Relaxed structures: AgGaClBr3

In AgGaClBr3, a fraction x of the Ga atoms was replaced by Al. Every composition used one cell of 12 atoms with 2 of these sites, and the atoms and the lattice relaxed.

AgGaClBr3 (P1), relaxed in HSE06 (VASP):
12
Lattice="-3.0278 -3.1557 5.357 3.2346 3.2341 5.352 -6.1908 6.2976 0.042" pbc="T T T"
Ag -0.064 0.047 0.07
Ga -6.192 3.148 2.745
Ga 0.035 3.194 2.722
Cl -1.19 1.93 4.032
Br -4.877 4.637 3.988
Ag -3.056 3.235 5.445
Br -4.442 1.276 6.709
Br -4.406 7.619 6.727
Br -1.576 -1.331 6.809
Br -1.54 5.012 6.827
Br -1.678 1.528 9.322
Cl -4.182 5.118 9.408

AgGaClBr3 (P1), relaxed in PBEsol (GPAW):
12
Lattice="-2.8789 -2.9796 5.3014 3.0724 3.0536 5.2945 -5.8598 5.9235 0.0433" pbc="T T T"
Ag -0.037 0.039 0.045
Ga -5.869 2.957 2.718
Ga 0.037 3.011 2.693
Cl -1.158 1.67 4.004
Br -4.609 4.495 3.99
Ag -2.87 3.038 5.365
Br -4.348 1.238 6.632
Br -4.302 7.216 6.65
Br -1.363 -1.285 6.711
Br -1.317 4.693 6.73
Br -1.582 1.57 9.267
Cl -3.991 4.669 9.324

Ag2AlGaCl2Br6 (P1), relaxed in PBEsol (GPAW):
12
Lattice="-2.8744 -2.9782 5.2959 3.0721 3.0484 5.2892 -5.8392 5.9013 0.0384" pbc="T T T"
Ag -0.051 0.04 0.041
Ga -5.845 2.942 2.719
Al 0.029 2.993 2.69
Cl -1.129 1.685 3.963
Br -4.578 4.476 3.985
Ag -2.851 3.022 5.38
Br -4.318 1.216 6.648
Br -4.284 7.196 6.649
Br -1.387 -1.27 6.715
Br -1.29 4.679 6.721
Br -1.592 1.538 9.214
Cl -3.972 4.647 9.311

Ag2AlGaCl2Br6 (P1), relaxed in r2SCAN (VASP):
12
Lattice="-2.9284 -3.012 5.3459 3.1193 3.0931 5.3391 -5.8774 5.9179 0.0492" pbc="T T T"
Ag -0.034 0.036 0.06
Al 0.044 3.02 2.722
Ga -5.914 2.929 2.754
Cl -1.098 1.707 3.981
Br -4.656 4.46 4.005
Ag -2.87 3.032 5.445
Br -4.36 1.204 6.741
Br -1.424 -1.248 6.785
Br -1.311 4.747 6.798
Br -4.292 7.232 6.751
Br -1.638 1.528 9.289
Cl -3.97 4.676 9.37

AgAlClBr3 (P1), relaxed in PBEsol (GPAW):
12
Lattice="-2.8707 -2.976 5.2832 3.0706 3.0486 5.2793 -5.8211 5.8867 0.0382" pbc="T T T"
Ag -0.045 0.041 0.064
Al 0.039 2.99 2.691
Br -4.584 4.443 3.933
Cl -1.122 1.683 3.96
Ag -2.855 3.02 5.364
Br -4.31 1.213 6.639
Br -1.37 -1.268 6.703
Br -1.309 4.688 6.72
Br -4.25 7.168 6.656
Al -2.772 5.969 7.992
Br -1.573 1.536 9.195
Cl -3.933 4.663 9.261
